FePb2SeTe2 (C2/m)

This crystal was derived from SnGe2SeTe2 (Immm; itself made from GeTe by substitution) by replacing Sn by Fe, then replacing Ge by Pb.

The geometry is from PBEsol (VASP, 500 eV cutoff) under symmetry constraints. Values from the machine-learned potential MACE-MPA-0 follow a separate relaxation.

Computing times, on virtual CPUs of a shared Intel Xeon server
Method | k-points | One run
PBEsol (VASP) | 6×6×5 | not given
TM (VASP) | 6×6×5 | not given
HSE06 (VASP) | 3×3×3 | not given
MACE-MPA-0 | n/a | under 1 s on 1 CPU
PBEsol+DMFT (w2dynamics) | 6×6×4 | 19 min on 16 CPUs
One run is the wall time to compute the 12-atom cell from scratch, at fixed geometry with those k-points, plus any analysis of its bands, orbitals and charges, which differs between methods. DMFT's k-points and times are for primitive cells, which can have fewer atoms, and one run covers its bands and all the iterations of its loop.

The density of states is a broadened average over interpolated bands, and can be 20% or more from the value at the Fermi level itself. Bulk FePb2SeTe2 was computed with one antiparallel order, which can lower its symmetry. At its relaxed geometry under PBEsol, the parallel order ends about 160 meV per magnetic atom higher, and no other order was tried. A review of the runs doubts the density of states from PBEsol (VASP), as the average over energy may be far from the value at the Fermi level itself, and can even change the other way.

Property | Method and value
Formation energy (eV/atom) | PBEsol gives −0.113, MACE-MPA-0 gives −0.172
Volume per atom (Å³) | PBEsol gives 27.80, MACE-MPA-0 gives 29.47
Bulk modulus (GPa) | MACE-MPA-0 gives 41
Density of states within 0.4 eV of E_F (states/eV per atom) | PBEsol gives 0.70

It has no band gap in PBEsol, and the states at the Fermi level are mainly Fe d. Dynamical mean-field theory (PBEsol+DMFT in w2dynamics; U = 6.6 eV and J = 0.82 eV on Fe d; a static U of 3 eV on Se p and 2 eV on Te p) describes the paramagnet at 600 K. Such results depend on U and J, and some true Mott insulators stay metals. The paramagnet is a bad metal, in which d electrons of Fe scatter too strongly to form quasiparticles, so it has no mass enhancement. It has unscreened d moments of up to 2.8 μB.

At 0 K, MACE-MPA-0 finds no imaginary vibration at the zone centre.

{"space_group": "C2/m (No. 12)", "abc_angstrom": [7.512, 12.711, 7.63], "angles": [90, 113.68, 90], "sites": [["Pb", "4g", 0, 0.3373, 0], ["Se", "4i", 0.8001, 0, 0.1901], ["Fe", "2a", 0, 0, 0], ["Te", "8j", 0.2615, 0.1386, 0.2611], ["Pb", "4h", 0, 0.1599, 0.5], ["Fe", "2d", 0, 0.5, 0.5]]}